Crystal record: PbCrF6 (Fm-3m)

This crystal was modelled from SrMoF6 (Fm-3m) by replacing Mo by Cr, then replacing Sr by Pb.

The geometry is from r2SCAN (our DFT code, 500 eV cutoff) under symmetry constraints. Values from PBEsol (our DFT code) and the machine-learned potential MACE-MPA-0 follow a separate relaxation.

Computing times, on virtual CPUs of a shared AMD EPYC server
Method | k-points | One run
r2SCAN (our DFT code) | 8×8×8 | 48 s on 1 CPU
r2SCAN (VASP) | 8×8×8 | not given
PBEsol (our DFT code) | 8×8×8 | 29 s on 1 CPU
SCAN (VASP) | 8×8×8 | not given
SCAN+rVV10 (VASP) | 8×8×8 | not given
HSE12s (VASP) | 4×4×4 | not given
MACE-MPA-0 | n/a | under 1 s on 1 CPU
One run is the wall time to compute the 8-atom cell from scratch, at fixed geometry with those k-points, plus any analysis of its bands, orbitals and charges, which differs between methods.

r2SCAN often misses the gap of magnetic compounds like this one. Bulk PbCrF6 was computed with parallel spins. At its relaxed geometry under PBEsol, the lower of two antiparallel starts ends within 15 meV per magnetic atom, so the true order is left open. A review of the runs doubts the band gap from r2SCAN (our DFT code), as the run may have ended in a false, metastable or unconverged electronic or spin state.

The crystal is cubic (Fm-3m). Its primitive cell in POSCAR format:
PbCrF6
1.0
0 4.2644 4.2644
4.2644 0 4.2644
4.2644 4.2644 0
F Pb Cr
6 1 1
Direct
0.7142 0.2858 0.2858
0.2858 0.7142 0.7142
0.2858 0.7142 0.2858
0.7142 0.2858 0.7142
0.2858 0.2858 0.7142
0.7142 0.7142 0.2858
0 0 0
0.5 0.5 0.5

Formation energy (eV/atom): r2SCAN gives −2.650, PBEsol gives −2.419
Spin moment per atom (μB): r2SCAN gives 0.25, PBEsol gives 0.25
Volume per atom (Å³): r2SCAN gives 19.39, PBEsol gives 19.20, MACE-MPA-0 gives 20.74
Bulk modulus (GPa): PBEsol gives 56, MACE-MPA-0 gives 32

It has no band gap in r2SCAN, and the states at the Fermi level are mainly Cr d and F p. The hybrid HSE06 in our DFT code has no result, as its electronic state failed the program's own checks. The hybrid HSE06 in the program VASP has no result, as it failed a test of convergence.

At 0 K, PBEsol finds it unstable, with imaginary vibration at the zone centre (down to 36i cm⁻¹).